Crystal record: LaHfAs (P4/nmm)

LaHfAs was modelled from LaZrAs (P4/nmm) by replacing Zr by Hf.

How was it computed?
r2SCAN: meta-GGA DFT (our DFT code), gave the structure
HSE06: hybrid DFT (our DFT code), relaxed for itself

Computing times, on virtual CPUs of a shared AMD EPYC server
Method | k-points | One run
r2SCAN (our DFT code) | 9×9×5 | 59 s on 1 CPU
SCAN (VASP) | 9×9×5 | not given
MS-PBEl (VASP) | 9×9×5 | not given
HSE06 (our DFT code) | 7×7×4 | 45 s on 4 CPUs
HSEsol (our DFT code) | 7×7×4 | 50 s on 4 CPUs
One run is the wall time to compute the 6-atom cell from scratch, at fixed geometry with those k-points, plus any analysis of its bands, orbitals and charges, which differs between methods.

The plasma energy is the unscreened one, from the bands' slopes on the Fermi surface, which was sampled on a fine grid of its own, and not on the k-mesh. It is not the plasmon's energy, which is shifted by transitions between bands. Among metals that have been measured, Drude fits to optical data mostly come within 10% of such values for simple and noble metals. They are up to about 40% lower for transition metals and their compounds, and lower still for strongly correlated ones. The mean over directions is a root mean square. Spin-orbit coupling can matter with Hf: in tests on metals with 5d elements, it lowered the plasma energy by 5% typically and 17% at most. The resistivity is only the part that phonons cause in a perfect, ordered crystal, by the Boltzmann equation with harmonic phonons and no thermal expansion. In tests, half of 74 compounds measured 1.1 to 2 times r2SCAN's value, or 1.2 to 2.1 times PBEsol's, in part from their defects. A quarter measured more, carbides often several times as much, and a few about a third less than was computed. Spin-orbit coupling is left out, and can matter with Hf: in tests with Ta, W, Re, Ir and Pt, leaving it out put the resistivity 4 to 36% low. The mean over directions is the inverse of the mean conductivity, and is near a polycrystal's value. HSE06 tends to make a metal's bands too wide and its moments too large, so a GGA is often nearer to measurement.

Where are the atoms?
The crystal is tetragonal (P4/nmm). Its primitive cell in fractional coordinates:
a, b, c = 4.204, 4.204, 8.303 Å; α, β, γ = 90°, 90°, 90°
As 0.5 0 0.7641
As 0 0.5 0.2359
Hf 0 0 0
Hf 0.5 0.5 0
La 0.5 0 0.3545
La 0 0.5 0.6455

What is known of its stability?
At 0 K, r2SCAN finds no imaginary vibration in a supercell of 108 atoms.

What does the calculation predict?
Method | Formation energy (eV/atom) | Volume per atom (Å³) | Resistivity from phonons at 300 K (mean over directions), in μΩ cm | Drude plasma energy (mean over directions), in eV
r2SCAN | −1.027 | 24.46 | 41.6 | 2.78
HSE06 | −1.029 | 24.42 | n/a | n/a

It has no band gap in r2SCAN, and the states at the Fermi level are mainly La d and Hf d. It has none in HSE06 or HSEsol either. WC in the program GPAW has no result, as it didn't converge within the allowed steps.